Crystal record: Ca2AlGaTa2O10 (C2)

This crystal was derived from CaAlTaO5 (C2/c) by replacing 50% of the Al by Ga in an ordered pattern.

r2SCAN: meta-GGA DFT (our DFT code), gave the structure
HSE06: hybrid DFT (our DFT code), at the r2SCAN geometry
PBEsol: plane-wave DFT (our DFT code), relaxed for itself

Computing times, on virtual CPUs of a shared AMD EPYC server
Method | k-points | One run
r2SCAN (our DFT code) | 5×5×4 | 2.2 min on 1 CPU
PBEsol (our DFT code) | 5×5×4 | 77 s on 1 CPU
r2SCAN+D3(BJ) (our DFT code) | 5×5×4 | 78 s on 1 CPU
HSE06 (our DFT code) | 3×3×2 | 72 s on 1 CPU
DD-PBE0 (our DFT code) | 3×3×2 | 76 s on 1 CPU
HSE06+BSE (VASP) | 5×5×3 | not given
One run is the wall time to compute the 16-atom cell from scratch, at fixed geometry with those k-points, plus any analysis of its bands, orbitals and charges, which differs between methods. One run of DD-PBE0 (our DFT code) leaves out the run for its permittivity. The time of a method with +BSE in its name includes its semilocal bands and screening, but not the run whose gap it borrows.

A static permittivity above about 25 can be sensitive to the pseudopotential for Ta. Programs then differ by 10 to 40%, and two that agree can share an error.

Property | r2SCAN | HSE06 | PBEsol
Band gap (eV) | 4.36 | 5.45 | 3.82
Formation energy (eV/atom) | −3.126 | n/a | −2.916
Volume per atom (Å³) | 12.77 | n/a | 12.72
Mean static permittivity | 28.2 | n/a | 32.0
Harmonic-mean electron mass (m_e) | 0.959 | n/a | 0.906

In r2SCAN the gap is nearly direct; the valence edge is mainly O p; the conduction edge is mainly Ta d. Excitons were added by the Bethe-Salpeter equation (HSE06+BSE, in VASP), on PBEsol bands moved rigidly to the gap of HSE06. In tests, such excitons' binding energies lay up to 35% above those of published calculations. The ions are held still. In a polar crystal their screening weakens the real binding, at times severalfold if it is well under 1 eV. The equation's k-mesh and limited bands can put its refractive index 5% off, or 10% near the absorption edge. HSE06's gap is often 1 to 3 eV too narrow in a wide-gap crystal, and about 1 eV in a thin film, which puts the excitons too low by as much, and an index up to 15% too high. In HSE06+BSE, the lowest direct exciton's binding energy is 0.82 eV, the lowest bright exciton's energy is 4.73 eV and the mean refractive index at 589 nm is 2.06. The binding energy counts from the smallest direct gap, and that exciton is dark or weak.

At 0 K, r2SCAN finds no imaginary vibration at the zone centre, though PBEsol finds it unstable against strain.

The crystal is monoclinic (C2). Its primitive cell in fractional coordinates:
a, b, c = 5.622, 5.622, 7.395 Å; α, β, γ = 104.28°, 104.28°, 106.35°
O 0.928 0.072 0.75
O 0.0736 0.9264 0.25
O 0.8967 0.3052 0.1118
O 0.0936 0.6897 0.8939
O 0.6948 0.1033 0.3882
O 0.3103 0.9064 0.6061
O 0.7504 0.6342 0.4108
O 0.2542 0.3609 0.5791
O 0.3658 0.2496 0.0892
O 0.6391 0.7458 0.9209
Ga 0.3149 0.6851 0.75
Al 0.6824 0.3176 0.25
Ca 0.6681 0.3319 0.75
Ca 0.3307 0.6693 0.25
Ta 0.9978 0.0005 0.4979
Ta 0.9995 0.0022 0.0021